Computed properties of Cs2Ga2TeS3 (P1)

Cs2Ga2TeS3 was built from CsGaS2 (C2/c) by replacing 25% of the S by Te in an ordered pattern.

How was it computed?
GPAW relaxed the cell in PBE, with GPAW's PBE PAW data sets, plane waves to 450 eV, Gaussian smearing of 0.02 eV. A copy was also relaxed with the machine-learned potential PET-OMat-S+D3(BJ).

Computing times, on virtual CPUs of a shared server
Method | k-points | One run
PBE (GPAW) | 4×4×5 | 2.6 min on 2 CPUs
MS2 (VASP) | 4×4×5 | not given
PET-OMat-S+D3(BJ) | n/a | under 1 s on 1 CPU
One run is the wall time to compute the 8-atom cell from scratch, at fixed geometry with those k-points, plus any analysis of its bands, orbitals and charges, which differs between methods.

Spin-orbit coupling is left out of the properties listed below, though the crystal holds Te. The formation energy's elemental references include the S8 molecule.

Where are the atoms?
data_Cs2Ga2TeS3
_symmetry_space_group_name_H-M 'P1'
_symmetry_Int_Tables_number 1
_cell_length_a 6.22
_cell_length_b 7.443
_cell_length_c 7.617
_cell_angle_alpha 114.23
_cell_angle_beta 106.95
_cell_angle_gamma 100.95
loop_
_atom_site_label
_atom_site_fract_x
_atom_site_fract_y
_atom_site_fract_z
Te1 0.5705 0.2942 0.0215
S1 0.8569 0.8589 0.7196
S2 0.1165 0.1065 0.2786
S3 0.4182 0.7537 0.9793
Ga1 0.2326 0.9983 0.9985
Ga2 0.7437 0.9901 0.0011
Cs1 0.821 0.3118 0.6076
Cs2 0.2406 0.6865 0.3939

What does the calculation predict?
Band gap (eV): PBE gives 2.48
Formation energy (eV/atom): PBE gives −0.987, PET-OMat-S+D3(BJ) gives −1.038
Volume per atom (Å³): PBE gives 35.95, PET-OMat-S+D3(BJ) gives 33.16
Bulk modulus (GPa): PET-OMat-S+D3(BJ) gives 16

In PBE the gap is indirect; the valence edge is mainly Te p and S p; the conduction edge is mainly Ga s and S p.

What is known of its stability?
At 0 K, PET-OMat-S+D3(BJ) finds no imaginary vibration in a supercell of 64 atoms. Its PBE energy of mixing from CsGaS2 and CsGaTe2 in the C2/c structure is +6 meV/atom.